Relaxed structures: Hf4Fe3Zn

In Hf4Fe3Zn, every Fe atom was replaced by Ni or Ru. Each began in the structure of Hf4Fe3Zn, and the atoms and the lattice relaxed within its symmetry.

Hf4Fe3Zn (P4/mmm), relaxed in PBEsol (our DFT code):
{"group": "P4/mmm", "cell": {"a": 3.116, "c": 12.769}, "sites": [["Fe", "1c", 0.5, 0.5, 0], ["Fe", "2h", 0.5, 0.5, 0.2435], ["Hf", "2g", 0, 0, 0.1208], ["Hf", "2g", 0, 0, 0.3628], ["Zn", "1d", 0.5, 0.5, 0.5]]}

Hf4Fe3Zn (P4/mmm), relaxed in r2SCAN+rVV10 (our DFT code):
{"group": "P4/mmm", "cell": {"a": 3.13, "c": 12.803}, "sites": [["Fe", "1c", 0.5, 0.5, 0], ["Fe", "2h", 0.5, 0.5, 0.2438], ["Hf", "2g", 0, 0, 0.1211], ["Hf", "2g", 0, 0, 0.3644], ["Zn", "1d", 0.5, 0.5, 0.5]]}

Hf4Fe3Zn (P4/mmm), relaxed in HSE06 (our DFT code):
{"group": "P4/mmm", "cell": {"a": 3.153, "c": 12.884}, "sites": [["Fe", "1c", 0.5, 0.5, 0], ["Fe", "2h", 0.5, 0.5, 0.2433], ["Hf", "2g", 0, 0, 0.1211], ["Hf", "2g", 0, 0, 0.3642], ["Zn", "1d", 0.5, 0.5, 0.5]]}

Hf4Fe3Zn (P4/mmm), relaxed in HSE03+SOC (our DFT code):
{"group": "P4/mmm", "cell": {"a": 3.152, "c": 12.878}, "sites": [["Fe", "1c", 0.5, 0.5, 0], ["Fe", "2h", 0.5, 0.5, 0.2432], ["Hf", "2g", 0, 0, 0.1211], ["Hf", "2g", 0, 0, 0.364], ["Zn", "1d", 0.5, 0.5, 0.5]]}

Hf4Fe3Zn (P4/mmm), relaxed in vdW-DF-cx (SIESTA):
{"group": "P4/mmm", "cell": {"a": 3.127, "c": 12.774}, "sites": [["Fe", "1c", 0.5, 0.5, 0], ["Fe", "2h", 0.5, 0.5, 0.2447], ["Hf", "2g", 0, 0, 0.1214], ["Hf", "2g", 0, 0, 0.364], ["Zn", "1d", 0.5, 0.5, 0.5]]}

Hf4Ni3Zn (P4/mmm), unstable to distortion according to a learned potential, relaxed in PBEsol (our DFT code):
{"group": "P4/mmm", "cell": {"a": 3.163, "c": 12.748}, "sites": [["Hf", "2g", 0, 0, 0.1216], ["Hf", "2g", 0, 0, 0.3652], ["Ni", "1c", 0.5, 0.5, 0], ["Ni", "2h", 0.5, 0.5, 0.2474], ["Zn", "1d", 0.5, 0.5, 0.5]]}

Hf4Ni3Zn (P4/mmm), unstable to distortion according to a learned potential, relaxed in r2SCAN+rVV10 (our DFT code):
{"group": "P4/mmm", "cell": {"a": 3.17, "c": 12.795}, "sites": [["Hf", "2g", 0, 0, 0.1217], ["Hf", "2g", 0, 0, 0.3655], ["Ni", "1c", 0.5, 0.5, 0], ["Ni", "2h", 0.5, 0.5, 0.2477], ["Zn", "1d", 0.5, 0.5, 0.5]]}

Hf4Ni3Zn (P4/mmm), unstable to distortion according to a learned potential, relaxed in HSE06 (our DFT code):
{"group": "P4/mmm", "cell": {"a": 3.209, "c": 12.803}, "sites": [["Hf", "2g", 0, 0, 0.1213], ["Hf", "2g", 0, 0, 0.3645], ["Ni", "1c", 0.5, 0.5, 0], ["Ni", "2h", 0.5, 0.5, 0.2499], ["Zn", "1d", 0.5, 0.5, 0.5]]}

Hf4Ni3Zn (P4/mmm), unstable to distortion according to a learned potential, relaxed in HSE03+SOC (our DFT code):
{"group": "P4/mmm", "cell": {"a": 3.207, "c": 12.794}, "sites": [["Hf", "2g", 0, 0, 0.1212], ["Hf", "2g", 0, 0, 0.3645], ["Ni", "1c", 0.5, 0.5, 0], ["Ni", "2h", 0.5, 0.5, 0.2496], ["Zn", "1d", 0.5, 0.5, 0.5]]}

Hf4Ni3Zn (P4/mmm), unstable to distortion according to a learned potential, relaxed in vdW-DF-cx (SIESTA):
{"group": "P4/mmm", "cell": {"a": 3.166, "c": 12.72}, "sites": [["Hf", "2g", 0, 0, 0.1218], ["Hf", "2g", 0, 0, 0.3658], ["Ni", "1c", 0.5, 0.5, 0], ["Ni", "2h", 0.5, 0.5, 0.2481], ["Zn", "1d", 0.5, 0.5, 0.5]]}

Hf4Ru3Zn (P4/mmm), relaxed in PBEsol (our DFT code):
{"group": "P4/mmm", "cell": {"a": 3.215, "c": 12.948}, "sites": [["Hf", "2g", 0, 0, 0.1236], ["Hf", "2g", 0, 0, 0.371], ["Ru", "1c", 0.5, 0.5, 0], ["Ru", "2h", 0.5, 0.5, 0.2487], ["Zn", "1d", 0.5, 0.5, 0.5]]}

Hf4Ru3Zn (P4/mmm), relaxed in r2SCAN+rVV10 (our DFT code):
{"group": "P4/mmm", "cell": {"a": 3.225, "c": 12.992}, "sites": [["Hf", "2g", 0, 0, 0.1237], ["Hf", "2g", 0, 0, 0.3713], ["Ru", "1c", 0.5, 0.5, 0], ["Ru", "2h", 0.5, 0.5, 0.2489], ["Zn", "1d", 0.5, 0.5, 0.5]]}

Hf4Ru3Zn (P4/mmm), relaxed in HSE06 (our DFT code):
{"group": "P4/mmm", "cell": {"a": 3.237, "c": 13.093}, "sites": [["Hf", "2g", 0, 0, 0.1229], ["Hf", "2g", 0, 0, 0.3694], ["Ru", "1c", 0.5, 0.5, 0], ["Ru", "2h", 0.5, 0.5, 0.2477], ["Zn", "1d", 0.5, 0.5, 0.5]]}

Hf4Ru3Zn (P4/mmm), relaxed in HSE03+SOC (our DFT code):
{"group": "P4/mmm", "cell": {"a": 3.237, "c": 13.086}, "sites": [["Hf", "2g", 0, 0, 0.123], ["Hf", "2g", 0, 0, 0.3694], ["Ru", "1c", 0.5, 0.5, 0], ["Ru", "2h", 0.5, 0.5, 0.2478], ["Zn", "1d", 0.5, 0.5, 0.5]]}

Hf4Ru3Zn (P4/mmm), relaxed in vdW-DF-cx (SIESTA):
{"group": "P4/mmm", "cell": {"a": 3.224, "c": 12.951}, "sites": [["Hf", "2g", 0, 0, 0.124], ["Hf", "2g", 0, 0, 0.3717], ["Ru", "1c", 0.5, 0.5, 0], ["Ru", "2h", 0.5, 0.5, 0.2494], ["Zn", "1d", 0.5, 0.5, 0.5]]}

Hf4Ru3Zn (P4/mmm), held on the lattice of Hf4Fe3Zn, relaxed in r2SCAN (our DFT code):
{"group": "P4/mmm", "cell": {"a": 3.14, "c": 12.852}, "sites": [["Hf", "2g", 0, 0, 0.1242], ["Hf", "2g", 0, 0, 0.3725], ["Ru", "1c", 0.5, 0.5, 0], ["Ru", "2h", 0.5, 0.5, 0.2491], ["Zn", "1d", 0.5, 0.5, 0.5]]}

Hf4Ru3Zn (P4/mmm), held on the lattice of Hf4Fe3Zn, relaxed in PBEsol (our DFT code):
{"group": "P4/mmm", "cell": {"a": 3.116, "c": 12.769}, "sites": [["Hf", "2g", 0, 0, 0.1242], ["Hf", "2g", 0, 0, 0.3725], ["Ru", "1c", 0.5, 0.5, 0], ["Ru", "2h", 0.5, 0.5, 0.2491], ["Zn", "1d", 0.5, 0.5, 0.5]]}

Hf4Ru3Zn (P4/mmm), held on the lattice of Hf4Fe3Zn, relaxed in r2SCAN+rVV10 (our DFT code):
{"group": "P4/mmm", "cell": {"a": 3.13, "c": 12.801}, "sites": [["Hf", "2g", 0, 0, 0.1243], ["Hf", "2g", 0, 0, 0.3728], ["Ru", "1c", 0.5, 0.5, 0], ["Ru", "2h", 0.5, 0.5, 0.2492], ["Zn", "1d", 0.5, 0.5, 0.5]]}

Hf4Ru3Zn (P4/mmm), held on the lattice of Hf4Fe3Zn, relaxed in HSE06 (our DFT code):
{"group": "P4/mmm", "cell": {"a": 3.153, "c": 12.89}, "sites": [["Hf", "2g", 0, 0, 0.1236], ["Hf", "2g", 0, 0, 0.3711], ["Ru", "1c", 0.5, 0.5, 0], ["Ru", "2h", 0.5, 0.5, 0.2484], ["Zn", "1d", 0.5, 0.5, 0.5]]}

Hf4Ru3Zn (P4/mmm), held on the lattice of Hf4Fe3Zn, relaxed in HSE03+SOC (our DFT code):
{"group": "P4/mmm", "cell": {"a": 3.152, "c": 12.882}, "sites": [["Hf", "2g", 0, 0, 0.1237], ["Hf", "2g", 0, 0, 0.3711], ["Ru", "1c", 0.5, 0.5, 0], ["Ru", "2h", 0.5, 0.5, 0.2485], ["Zn", "1d", 0.5, 0.5, 0.5]]}

Hf4Ru3Zn (P4/mmm), held on the lattice of Hf4Fe3Zn, relaxed in vdW-DF-cx (SIESTA):
{"group": "P4/mmm", "cell": {"a": 3.127, "c": 12.772}, "sites": [["Hf", "2g", 0, 0, 0.1245], ["Hf", "2g", 0, 0, 0.3732], ["Ru", "1c", 0.5, 0.5, 0], ["Ru", "2h", 0.5, 0.5, 0.2498], ["Zn", "1d", 0.5, 0.5, 0.5]]}
